Relaxed structures: AgCu2Sn

Hydrostatic pressure was applied to AgCu2Sn. The atoms and the lattice relaxed at each pressure.

AgCu2Sn (F-43m), at 4 GPa, relaxed in PBEsol (VASP):
{"group": "F-43m", "cell": {"a": 6.221}, "sites": [["Ag", "4d", 0.25, 0.25, 0.75], ["Cu", "4b", 0, 0, 0.5], ["Cu", "4c", 0.25, 0.25, 0.25], ["Sn", "4a", 0, 0, 0]]}

AgCu2Sn (F-43m), at 8 GPa, relaxed in PBEsol (VASP):
{"group": "F-43m", "cell": {"a": 6.164}, "sites": [["Ag", "4d", 0.25, 0.25, 0.75], ["Cu", "4b", 0, 0, 0.5], ["Cu", "4c", 0.25, 0.25, 0.25], ["Sn", "4a", 0, 0, 0]]}

AgCu2Sn (F-43m), at 16 GPa, relaxed in PBEsol (VASP):
{"group": "F-43m", "cell": {"a": 6.07}, "sites": [["Ag", "4d", 0.25, 0.25, 0.75], ["Cu", "4b", 0, 0, 0.5], ["Cu", "4c", 0.25, 0.25, 0.25], ["Sn", "4a", 0, 0, 0]]}
